Relaxed structures: Ga3PAs2

The amount of Bi in strained Ga3PAs2 was varied, by putting it in place of one As atom (site 1 of 2) in cells of 54, 24 and 12 atoms. In each cell the atoms and the lattice normal to the strained plane relaxed.

Bi substituting for As (site 1 of 2) in Ga3PAs2 (P3m1), under +0.5% of biaxial strain in the (0001) plane ({111} on the underlying cubic axes), 5.56% Bi, relaxed in PBE:
{"group": "R3m", "cell": {"a": 12.076, "c": 29.536}, "sites": [["As", "3a", 0, 0, 0.0838], ["As", "3a", 0, 0, 0.4186], ["As", "9b", 0.2207, 0.4413, 0.3028], ["As", "9b", 0.2211, 0.1106, 0.3054], ["As", "9b", 0.2221, 0.1111, 0.9711], ["As", "18c", 0.0022, 0.3334, 0.0844], ["Bi", "3a", 0, 0, 0.7501], ["Ga", "3a", 0, 0, 0.3347], ["Ga", "3a", 0, 0, 0.6595], ["Ga", "3a", 0, 0, 0.9998], ["Ga", "9b", 0.0966, 0.5483, 0.449], ["Ga", "9b", 0.1106, 0.5553, 0.1135], ["Ga", "9b", 0.1109, 0.2217, 0.1128], ["Ga", "9b", 0.2205, 0.1103, 0.2211], ["Ga", "9b", 0.221, 0.4419, 0.2189], ["Ga", "9b", 0.2218, 0.4437, 0.5534], ["Ga", "18c", 0.0005, 0.3334, 0.6667], ["P", "9b", 0.1084, 0.5542, 0.5294], ["P", "9b", 0.1102, 0.2204, 0.1939], ["P", "9b", 0.1111, 0.2222, 0.5277]]}

Bi substituting for As (site 1 of 2) in Ga3PAs2 (P3m1), under +0.5% of biaxial strain in the (0001) plane ({111} on the underlying cubic axes), 12.5% Bi, relaxed in PBE:
{"group": "P3m1", "cell": {"a": 8.051, "c": 9.928}, "sites": [["As", "1b", "1/3", "2/3", 0.0822], ["As", "3d", 0.0001, 0.5, 0.7464], ["As", "3d", 0.3388, 0.1694, 0.0912], ["Bi", "1a", 0, 0, 0.7521], ["Ga", "1a", 0, 0, 0.0224], ["Ga", "1b", "1/3", "2/3", 0.332], ["Ga", "1c", "2/3", "1/3", 0.6609], ["Ga", "3d", 0.0007, 0.5003, 0.9983], ["Ga", "3d", 0.1752, 0.3503, 0.6525], ["Ga", "3d", 0.3367, 0.1683, 0.3422], ["P", "1c", "2/3", "1/3", 0.4213], ["P", "3d", 0.1685, 0.337, 0.4123]]}

Bi substituting for As (site 1 of 2) in Ga3PAs2 (P3m1), under +0.5% of biaxial strain in the (0001) plane ({111} on the underlying cubic axes), 25% Bi, relaxed in PBE:
12
Lattice="2.0127 -3.4861 0 2.0127 3.4861 0 0 0 20.454" pbc="T T T"
As 2.013 -1.162 0.761
Ga 2.013 -1.162 3.248
P 2.013 1.162 4.014
Ga 2.013 1.162 6.369
Bi 0 0 7.718
Ga 0 0 10.547
As 2.013 -1.162 11.379
Ga 2.013 -1.162 13.895
P 2.013 1.162 14.633
Ga 2.013 1.162 17.031
As 0 0 17.879
Ga 0 0 20.363
